Relaxed structures: La4Ni3O8

In La4Ni3O8, one Ni atom in 6 (site 2 of 2) was replaced by P, In or Te. All runs used one cell of 30 atoms, in which the atoms and the lattice relaxed.

P substituting for Ni (site 2 of 2) in La4Ni3O8 (I4/mmm), 1 in 6, spin-polarized, relaxed in r2SCAN:
30
Lattice="-3.9999 3.9995 -0.0259 -3.985 -3.9846 0.0007 2.0339 1.9486 13.0668" pbc="T T T"
Ni -4.016 0.028 -0.003
Ni -3.982 3.979 0.056
La -1.91 1.908 1.639
La -2.107 -1.879 1.67
O -4.07 -1.78 3.227
Ni -4.096 0.109 3.16
O -2.207 0.083 3.227
O -6.14 0.025 3.289
O -4.01 2.154 3.289
P -3.839 3.836 3.253
La -1.879 1.872 5.254
La -5.961 1.969 5.276
O -5.922 -0.054 6.491
O -3.936 1.931 6.489
O -1.936 -0.066 6.566
O 0.061 1.93 6.565
La -3.953 -0.037 7.815
La -3.918 3.912 7.794
O -3.946 1.949 9.737
O -1.952 3.941 9.741
O -1.949 -0.051 9.783
Ni -1.945 1.941 9.811
O 0.047 1.943 9.78
Ni -5.947 1.957 9.808
La -3.958 -0.031 11.304
La -3.946 3.941 11.294
O -3.954 1.968 13.022
O -1.973 3.949 13.024
O -1.951 -0.036 13.059
O 0.031 1.945 13.057

P substituting for Ni (site 2 of 2) in La4Ni3O8 (I4/mmm), 1 in 6, spin-polarized, relaxed in PBEsol (doubtful):
30
Lattice="-3.9401 3.9401 -0.0031 -3.931 -3.931 0.0005 1.9697 1.9597 12.958" pbc="T T T"
O -3.922 -1.957 -0.002
O -5.866 0.001 0.002
Ni -3.938 0.005 0.028
O -3.935 1.933 0.002
Ni -3.899 3.896 0.391
La -2.044 -1.888 1.611
La -1.892 1.89 1.603
P -3.793 3.792 3.042
Ni -4.016 0.082 3.1
O -3.988 -1.773 3.244
O -2.162 0.054 3.243
O -6.032 0.023 3.275
O -3.956 2.099 3.275
La -1.981 -1.954 5.223
La -1.911 1.907 5.214
O -5.884 -0.013 6.439
O -3.921 1.949 6.439
O -1.949 -0.022 6.496
O 0.018 1.946 6.496
La -3.934 0 7.761
La -3.904 3.901 7.758
O -1.954 -0.023 9.688
O 0.019 1.95 9.687
Ni -5.893 1.958 9.745
O -3.928 1.952 9.667
O -1.957 3.924 9.666
Ni -1.952 1.947 9.768
La -3.928 -0.008 11.222
La -3.92 3.915 11.222
O -0.007 1.948 12.956

In substituting for Ni (site 2 of 2) in La4Ni3O8 (I4/mmm), 1 in 6, spin-polarized, relaxed in r2SCAN:
30
Lattice="-4.0121 4.0121 0 -4.0122 -4.0122 0 2.0061 2.0061 13.0848" pbc="T T T"
Ni -4.012 0 0.002
Ni 0 0 0.182
La -2.006 -2.006 1.614
La -2.006 2.006 1.612
In 0 0 2.914
O -4.012 -1.896 3.367
O -5.908 0 3.367
Ni -4.012 0 3.351
O -2.116 0 3.367
O -4.012 1.896 3.367
La -2.006 -2.006 5.299
La -2.006 2.006 5.3
O -2 0 6.554
O -4.013 2.013 6.554
O 0 2 6.554
O -2.013 4.013 6.554
La -4.012 0 7.824
La 0 0 7.842
Ni -2.006 -2.006 9.845
O -2.006 -0.003 9.789
O -4.015 2.006 9.789
Ni -2.006 2.006 9.841
O 0.003 2.006 9.789
O -2.006 4.015 9.789
La -4.012 0 11.3
La 0 0 11.305
O -2.006 0.015 13.071
O -3.997 2.006 13.071
O -0.015 2.006 13.071
O -2.006 3.997 13.071

In substituting for Ni (site 2 of 2) in La4Ni3O8 (I4/mmm), 1 in 6, spin-polarized, relaxed in PBEsol (doubtful):
30
Lattice="-3.9656 3.9656 0 -3.9658 -3.9658 0 1.9829 1.9829 12.9763" pbc="T T T"
Ni 0 0 0.214
La -1.983 -1.983 1.594
La -1.983 1.983 1.592
In 0 0 2.879
O -3.966 -1.868 3.336
O -5.834 0 3.336
Ni -3.966 0 3.295
O -2.097 0 3.336
O -3.966 1.868 3.336
La -1.983 -1.983 5.248
La -1.983 1.983 5.248
O -1.977 0 6.498
O -3.966 1.989 6.498
O 0 1.977 6.498
O -1.989 3.966 6.498
La -3.966 0 7.765
La 0 0 7.781
O -1.983 -0.006 9.699
O -3.972 1.983 9.699
O 0.006 1.983 9.699
O -1.983 3.972 9.699
Ni -1.983 -1.983 9.784
Ni -1.983 1.983 9.79
La -3.966 0 11.222
La 0 0 11.226
O -1.983 0.029 12.964
O -3.936 1.983 12.964
Ni -1.983 1.983 12.967
O -0.029 1.983 12.964
O -1.983 3.936 12.964

Te substituting for Ni (site 2 of 2) in La4Ni3O8 (I4/mmm), 1 in 6, spin-polarized, relaxed in r2SCAN:
30
Lattice="-4.0202 4.0202 0 -4.0201 -4.0201 0 2.0101 2.0101 13.14" pbc="T T T"
La -2.01 -2.01 1.598
La -2.01 2.01 1.598
O -4.02 -1.905 3.296
O -5.926 0 3.296
Ni -4.02 0 3.253
O -2.115 0 3.296
O -4.02 1.905 3.296
Te 0 0 3.376
La -2.01 -2.01 5.382
La -2.01 2.01 5.381
O -2.014 0 6.606
O -4.02 2.006 6.606
O 0 2.014 6.606
O -2.006 4.02 6.606
La -4.02 0 7.902
La 0 0 7.894
O -2.01 0.001 9.828
O -4.019 2.01 9.828
O -0.001 2.01 9.828
O -2.01 4.019 9.828
Ni -2.01 -2.01 9.884
Ni -2.01 2.01 9.881
La 0 0 11.35
La -4.02 0 11.352
Ni -2.01 -2.01 13.097
O -2.01 0.004 13.137
O -4.016 2.01 13.137
Ni -2.01 2.01 13.103
O -0.004 2.01 13.137
O -2.01 4.016 13.137

Te substituting for Ni (site 2 of 2) in La4Ni3O8 (I4/mmm), 1 in 6, spin-polarized, relaxed in PBEsol (doubtful):
30
Lattice="-3.9728 3.9728 0 -3.9728 -3.9728 0 1.9864 1.9864 13.0325" pbc="T T T"
Ni 0 0 0.027
La -1.986 -1.986 1.556
La -1.986 1.986 1.557
Ni -3.973 0 3.244
O -3.973 -1.86 3.259
O -5.833 0 3.259
O -2.112 0 3.259
O -3.973 1.86 3.259
Te 0 0 3.362
La -1.986 -1.986 5.336
La -1.986 1.986 5.336
O -1.99 0 6.55
O -3.973 1.983 6.55
O 0 1.99 6.55
O -1.983 3.973 6.55
La 0 0 7.844
La -3.973 0 7.85
O -1.986 0.004 9.732
O -3.969 1.987 9.732
O -0.004 1.986 9.732
O -1.987 3.969 9.732
Ni -1.986 -1.986 9.827
Ni -1.986 1.986 9.82
La -3.973 0 11.273
La 0 0 11.271
O -1.987 0.01 13.02
O -3.963 1.986 13.02
Ni -1.986 1.986 13.005
O -0.01 1.987 13.02
O -1.986 3.963 13.02
